Relaxed structures: La2Sb

In La2Sb, one Sb atom in 10 was replaced by As, Sn or Pb. All runs used one cell of 30 atoms, in which the atoms and the lattice relaxed.

La2Sb (I4/mmm), relaxed in LDA (VASP):
{"group": "I4/mmm", "cell": {"a": 4.521, "c": 17.942}, "sites": [["La", "4c", 0, 0.5, 0], ["La", "4e", 0, 0, 0.3201], ["Sb", "4e", 0, 0, 0.1374]]}

As substituting for Sb in La2Sb (I4/mmm), 1 in 10, relaxed in LDA (VASP):
{"group": "I4", "cell": {"a": 10.068, "c": 17.862}, "sites": [["As", "2a", 0, 0, 0.4656], ["La", "2a", 0, 0, 0.2858], ["La", "2a", 0, 0, 0.9195], ["La", "4b", 0, 0.5, 0.1009], ["La", "8c", 0.0978, 0.802, 0.5972], ["La", "8c", 0.0984, 0.2903, 0.4215], ["La", "8c", 0.0996, 0.3002, 0.7798], ["La", "8c", 0.1011, 0.801, 0.0997], ["Sb", "2a", 0, 0, 0.7367], ["Sb", "8c", 0.0964, 0.3016, 0.9619], ["Sb", "8c", 0.1004, 0.2992, 0.2375]]}

Sn substituting for Sb in La2Sb (I4/mmm), 1 in 10, relaxed in LDA (VASP):
{"group": "I4", "cell": {"a": 10.123, "c": 17.94}, "sites": [["La", "2a", 0, 0, 0.0814], ["La", "2a", 0, 0, 0.7194], ["La", "4b", 0, 0.5, 0.4002], ["La", "8c", 0.0997, 0.2995, 0.5796], ["La", "8c", 0.1, 0.2998, 0.2203], ["La", "8c", 0.1002, 0.8002, 0.9004], ["La", "8c", 0.102, 0.7976, 0.3992], ["Sb", "2a", 0, 0, 0.536], ["Sb", "8c", 0.0994, 0.3, 0.0378], ["Sb", "8c", 0.0994, 0.2994, 0.7624], ["Sn", "2a", 0, 0, 0.264]]}

Pb substituting for Sb in La2Sb (I4/mmm), 1 in 10, relaxed in LDA (VASP):
{"group": "I4", "cell": {"a": 10.131, "c": 17.953}, "sites": [["La", "2a", 0, 0, 0.0805], ["La", "2a", 0, 0, 0.7192], ["La", "4b", 0, 0.5, 0.3999], ["La", "8c", 0.0998, 0.2993, 0.5795], ["La", "8c", 0.1001, 0.7999, 0.9004], ["La", "8c", 0.1004, 0.3016, 0.2201], ["La", "8c", 0.1031, 0.7958, 0.4], ["Pb", "2a", 0, 0, 0.2636], ["Sb", "2a", 0, 0, 0.5356], ["Sb", "8c", 0.099, 0.3, 0.0379], ["Sb", "8c", 0.1, 0.2991, 0.7624]]}
